Relaxed structures: Hf2ZrS2Se4

One point defect at a time was put into a sheet of Hf2ZrS2Se4: Hf vacancy; S-on-Se antisite (next to 2 Hf and 1 Zr). The perfect cell has 27 atoms. Its lattice was held, and the atoms relaxed.

A sheet of Hf2ZrS2Se4, relaxed in r2SCAN:
27
Lattice="8.4841 7.3572 0 -10.6107 3.6773 0 0 0 16.2288" pbc="T T F"
Se -1.463 1.625 6.548
Se -8.463 4.091 6.527
Se 1.439 4.092 6.527
Se -2.172 5.304 6.548
Se 0.73 7.77 6.527
Se -2.881 8.982 6.548
S -4.93 2.865 6.726
S -5.639 6.543 6.726
S 4.263 6.544 6.726
Zr 0 0 8.114
Hf -7.027 2.461 8.102
Zr -0.709 3.678 8.114
Hf -4.292 4.895 8.127
Hf 5.609 4.896 8.127
Hf -7.736 6.139 8.102
Hf 2.166 6.14 8.102
Zr -1.418 7.356 8.114
Hf 4.9 8.574 8.127
S -6.389 4.491 9.503
S 3.512 4.492 9.503
S 2.804 8.17 9.503
Se 0.754 2.053 9.681
Se -2.857 3.264 9.701
Se 0.045 5.731 9.681
Se -3.566 6.942 9.701
Se 6.336 6.943 9.701
Se -0.664 9.409 9.681

A sheet of Hf2ZrS2Se4, relaxed in PBEsol:
27
Lattice="8.3381 7.2365 0 -10.4303 3.6195 0 0 0 16.2288" pbc="T T F"
Se -1.434 1.6 6.531
Se -8.324 4.025 6.51
Se 1.408 4.024 6.51
Se -2.132 5.219 6.531
Se 0.711 7.643 6.51
Se -2.829 8.837 6.531
S -4.843 2.82 6.71
S -5.541 6.438 6.71
S 4.192 6.438 6.71
Zr 0 0 8.114
Hf -6.91 2.421 8.104
Zr -0.697 3.619 8.114
Hf -4.217 4.817 8.125
Hf 5.516 4.816 8.125
Hf -7.608 6.04 8.104
Hf 2.125 6.039 8.104
Zr -1.395 7.237 8.114
Hf 4.818 8.435 8.125
S -6.284 4.418 9.519
S 3.448 4.418 9.519
S 2.751 8.036 9.519
Se 0.737 2.019 9.698
Se -2.803 3.213 9.719
Se 0.039 5.637 9.698
Se -3.501 6.832 9.719
Se 6.232 6.831 9.719
Se -0.658 9.256 9.698

A neutral Hf vacancy in a sheet of Hf2ZrS2Se4, 27-atom cell, relaxed in r2SCAN (doubtful: the cell, or its vacuum, may be too small for this result):
26
Lattice="8.4841 7.3572 0 -10.6107 3.6773 0 0 0 16.2288" pbc="T T F"
Se -8.418 4.1 6.36
Se -1.429 1.684 6.458
Se 1.331 4.108 6.546
Se 0.635 7.715 6.546
Se -2.828 8.94 6.458
S 4.2 6.532 6.619
S -4.927 2.877 6.716
S -5.631 6.532 6.716
Se -2.522 5.236 7.284
Zr -10.542 3.691 7.865
Hf 5.539 4.842 7.882
Hf 4.815 8.598 7.882
Hf -6.962 2.473 7.972
Hf -7.671 6.151 7.972
Hf 2.133 6.133 8.113
Zr -0.72 3.679 8.208
Zr -1.427 7.351 8.208
S 3.545 4.49 9.426
S 2.833 8.183 9.426
S -6.845 4.403 9.546
Se 0.831 1.947 9.667
Se -0.631 9.535 9.667
Se 0.09 5.739 9.769
Se 6.545 6.983 9.788
Se -2.409 2.322 9.935
Se -3.5 7.984 9.935

A neutral Hf vacancy in a sheet of Hf2ZrS2Se4, 27-atom cell, relaxed in PBEsol (doubtful: the cell, or its vacuum, may be too small for this result):
26
Lattice="8.3381 7.2365 0 -10.4303 3.6195 0 0 0 16.2288" pbc="T T F"
Se -8.281 4.034 6.344
Se -1.393 1.673 6.438
Se -2.764 8.785 6.438
Se 1.304 4.042 6.521
Se 0.621 7.588 6.521
S 4.129 6.425 6.595
S -4.831 2.873 6.723
S -5.509 6.394 6.723
Se -2.528 5.143 7.311
Zr -10.378 3.63 7.863
Hf 5.459 4.766 7.881
Hf 4.747 8.46 7.881
Hf -6.852 2.432 7.969
Hf -7.55 6.051 7.969
Hf 2.109 6.036 8.108
Zr -0.697 3.624 8.208
Zr -1.393 7.233 8.208
S 3.489 4.411 9.437
S 2.786 8.058 9.437
S -6.797 4.32 9.577
Se 0.81 1.906 9.684
Se -0.632 9.388 9.684
Se 0.098 5.648 9.778
Se 6.427 6.868 9.792
Se -2.356 2.292 9.937
Se -3.428 7.853 9.937

A neutral S-on-Se antisite (next to 2 Hf and 1 Zr) in a sheet of Hf2ZrS2Se4, 27-atom cell, relaxed in r2SCAN:
27
Lattice="8.4841 7.3572 0 -10.6107 3.6773 0 0 0 16.2288" pbc="T T F"
Se -8.462 4.089 6.54
Se 1.439 4.094 6.54
Se -2.162 5.296 6.542
Se 0.726 7.769 6.54
Se -2.875 8.993 6.542
Se -1.464 1.625 6.562
S -4.929 2.867 6.736
S -5.652 6.54 6.715
S 4.265 6.542 6.736
Hf -7.025 2.461 8.111
Zr -0.711 3.679 8.126
Hf -4.286 4.917 8.131
Hf 5.624 4.878 8.131
Hf -7.736 6.139 8.111
Hf 2.167 6.14 8.111
Zr -1.438 7.352 8.125
Zr 8.482 7.355 8.126
Hf 4.897 8.573 8.135
S -6.378 4.497 9.51
S 3.525 4.49 9.51
S -3.569 6.942 9.512
S 2.804 8.17 9.515
Se 0.755 2.053 9.69
Se -2.863 3.277 9.708
Se 0.037 5.738 9.689
Se 6.336 6.929 9.708
Se -0.669 9.4 9.689

A neutral S-on-Se antisite (next to 2 Hf and 1 Zr) in a sheet of Hf2ZrS2Se4, 27-atom cell, relaxed in PBEsol:
27
Lattice="8.3381 7.2365 0 -10.4303 3.6195 0 0 0 16.2288" pbc="T T F"
Se -1.435 1.6 6.543
Se -8.325 4.024 6.522
Se 1.408 4.026 6.522
Se -2.123 5.212 6.527
Se 0.705 7.642 6.521
Se -2.823 8.848 6.527
S -4.842 2.823 6.718
S -5.553 6.436 6.702
S 4.194 6.435 6.718
Hf -6.908 2.421 8.111
Zr -0.699 3.62 8.125
Hf -4.21 4.837 8.131
Hf 5.53 4.8 8.131
Hf -7.606 6.04 8.113
Hf 2.127 6.04 8.111
Zr -1.414 7.234 8.129
Zr 8.337 7.235 8.125
Hf 4.816 8.434 8.132
S -6.274 4.422 9.525
S 3.459 4.418 9.525
S -3.504 6.831 9.53
S 2.752 8.036 9.529
Se 0.737 2.019 9.708
Se -2.81 3.223 9.726
Se 0.034 5.644 9.707
Se 6.23 6.819 9.726
Se -0.661 9.248 9.707
